Relaxed structures: Hf5C3N2

In Hf5C3N2, one C atom in 9 (site 1 of 2) was replaced by O or S. All runs used one cell of 30 atoms, in which the atoms and the lattice relaxed.

Hf5C3N2 (C2/m), relaxed in r2SCAN:
{"group": "C2/m", "cell": {"a": 5.636, "b": 3.253, "c": 13.406, "beta": 98.07}, "sites": [["C", "2d", 0, 0.5, 0.5], ["C", "4i", 0.0983, 0, 0.295], ["Hf", "2a", 0, 0, 0], ["Hf", "4i", 0.0996, 0.5, 0.7986], ["Hf", "4i", 0.1999, 0, 0.5996], ["N", "4i", 0.1985, 0.5, 0.0956]]}

Hf5C3N2 (C2/m), relaxed in PBE:
{"group": "C2/m", "cell": {"a": 5.656, "b": 3.264, "c": 13.451, "beta": 98.07}, "sites": [["C", "2d", 0, 0.5, 0.5], ["C", "4i", 0.0985, 0, 0.2955], ["Hf", "2a", 0, 0, 0], ["Hf", "4i", 0.0996, 0.5, 0.7986], ["Hf", "4i", 0.1999, 0, 0.5996], ["N", "4i", 0.1986, 0.5, 0.096]]}

O substituting for C (site 1 of 2) in Hf5C3N2 (C2/m), 1 in 9, relaxed in r2SCAN:
30
Lattice="-0.0002 -5.6311 0.0009 4.8764 -2.8154 0.0018 -1.6218 0.9364 13.2413" pbc="T T T"
N 1.627 -4.692 1.263
N 0.001 -1.878 1.262
N 3.25 -1.877 1.27
Hf -0.003 -3.761 2.667
Hf 3.255 -3.749 2.668
Hf 1.63 -0.941 2.669
C 3.252 -5.628 3.907
C 1.623 -2.818 3.906
C 0.005 -0.003 3.905
Hf 1.627 -4.693 5.277
Hf 0.001 -1.878 5.276
Hf 3.253 -1.878 5.315
C 0 -3.756 6.649
C 3.253 -3.753 6.65
C 1.629 -0.94 6.65
Hf 3.252 -5.563 7.91
Hf 1.567 -2.851 7.909
Hf 0.06 -0.035 7.908
C 1.628 -4.693 9.315
C 0.002 -1.879 9.315
O 3.253 -1.878 9.425
Hf 3.255 -3.839 10.639
Hf 0.076 -3.715 10.638
Hf 1.555 -0.898 10.634
N 3.254 -5.629 11.947
N 1.625 -2.819 11.946
N 0.007 -0.004 11.942
Hf 1.627 -4.699 13.233
Hf 0.006 -1.875 13.232
Hf 3.253 -1.878 13.192

O substituting for C (site 1 of 2) in Hf5C3N2 (C2/m), 1 in 9, relaxed in PBE:
30
Lattice="-0.0003 -5.6533 0.001 4.8954 -2.8263 0.0019 -1.6279 0.9399 13.2906" pbc="T T T"
N 1.633 -4.711 1.273
N 0 -1.885 1.272
N 3.263 -1.884 1.28
Hf -0.002 -3.775 2.678
Hf 3.268 -3.764 2.679
Hf 1.636 -0.945 2.679
C 3.265 -5.65 3.928
C 1.63 -2.829 3.927
C 0.005 -0.003 3.926
Hf 1.633 -4.712 5.296
Hf 0.001 -1.886 5.295
Hf 3.265 -1.885 5.333
C 0 -3.771 6.67
C 3.265 -3.767 6.671
C 1.635 -0.944 6.671
Hf 3.265 -5.586 7.938
Hf 1.574 -2.862 7.937
Hf 0.06 -0.034 7.936
C 1.634 -4.712 9.346
C 0.002 -1.886 9.345
O 3.265 -1.885 9.454
Hf 3.267 -3.854 10.676
Hf 0.075 -3.729 10.675
Hf 1.562 -0.902 10.671
N 3.267 -5.651 11.988
N 1.631 -2.831 11.987
N 0.007 -0.004 11.984
Hf 3.266 -1.886 13.244
Hf 1.634 -4.717 13.287
Hf 0.006 -1.883 13.286

S substituting for C (site 1 of 2) in Hf5C3N2 (C2/m), 1 in 9, relaxed in r2SCAN:
30
Lattice="-0.0003 -5.6871 0.0009 4.9247 -2.8433 0.0019 -1.6378 0.9456 13.3579" pbc="T T T"
Hf 3.281 -5.69 0.038
Hf 1.643 -2.841 0.037
N 1.646 -4.736 1.291
N 0 -1.902 1.29
N 3.28 -1.894 1.298
Hf -0.004 -3.801 2.693
Hf 3.289 -3.784 2.694
Hf 1.645 -0.95 2.694
C 3.284 -5.684 3.923
C 1.639 -2.846 3.922
C 0.006 -0.003 3.924
Hf 1.643 -4.74 5.287
Hf 0.001 -1.897 5.286
Hf 3.285 -1.897 5.325
C -0.014 -3.801 6.652
C 3.285 -3.775 6.653
C 1.658 -0.957 6.653
Hf 3.285 -5.568 7.914
Hf 1.539 -2.905 7.914
Hf 0.105 -0.061 7.912
C 1.644 -4.74 9.4
C 0.002 -1.898 9.399
S 3.285 -1.897 9.444
Hf 3.286 -3.982 10.802
Hf 0.167 -3.698 10.801
Hf 1.479 -0.854 10.797
N 3.286 -5.717 12.121
N 1.669 -2.831 12.12
N -0.021 0.012 12.118
Hf 3.285 -1.896 13.33

S substituting for C (site 1 of 2) in Hf5C3N2 (C2/m), 1 in 9, relaxed in PBE:
30
Lattice="-0.0006 -5.7077 0.0011 4.9422 -2.8534 0.0022 -1.643 0.9486 13.4037" pbc="T T T"
Hf 3.293 -5.71 0.043
Hf 1.649 -2.851 0.042
N 1.652 -4.753 1.301
N 0 -1.909 1.3
N 3.292 -1.9 1.308
Hf -0.003 -3.814 2.703
Hf 3.301 -3.798 2.704
Hf 1.651 -0.953 2.704
C 3.296 -5.705 3.943
C 1.646 -2.857 3.942
C 0.006 -0.003 3.944
Hf 1.649 -4.757 5.306
Hf 0.002 -1.904 5.305
Hf 3.297 -1.904 5.342
C -0.014 -3.816 6.673
C 3.297 -3.787 6.674
C 1.666 -0.962 6.674
Hf 3.296 -5.59 7.941
Hf 1.546 -2.914 7.94
Hf 0.104 -0.06 7.939
C 1.65 -4.757 9.429
C 0.002 -1.905 9.428
S 3.297 -1.904 9.47
Hf 3.298 -3.993 10.835
Hf 0.164 -3.714 10.834
Hf 1.489 -0.859 10.83
N 3.298 -5.737 12.157
N 1.674 -2.842 12.156
N -0.02 0.011 12.154
Hf 3.297 -1.903 13.378
